Relaxed structures: Pb4SnS5

In Pb4SnS5, every S atom was replaced by Se or Te. Each began in the structure of Pb4SnS5, and the atoms and the lattice relaxed within its symmetry.

Pb4SnTe5 (R-3m), relaxed in PBEsol (VASP):
{"group": "R-3m", "cell": {"a": 4.533, "c": 55.582}, "sites": [["Pb", "6c", 0, 0, 0.101], ["Pb", "6c", 0, 0, 0.2997], ["Sn", "3b", 0, 0, 0.5], ["Te", "3a", 0, 0, 0], ["Te", "6c", 0, 0, 0.1984], ["Te", "6c", 0, 0, 0.4007]]}

Pb4SnSe5 (R-3m), held on the lattice of Pb4SnS5, relaxed in PBEsol (VASP):
{"group": "R-3m", "cell": {"a": 4.15, "c": 50.844}, "sites": [["Pb", "6c", 0, 0, 0.1012], ["Pb", "6c", 0, 0, 0.2996], ["Se", "3a", 0, 0, 0], ["Se", "6c", 0, 0, 0.1982], ["Se", "6c", 0, 0, 0.4008], ["Sn", "3b", 0, 0, 0.5]]}
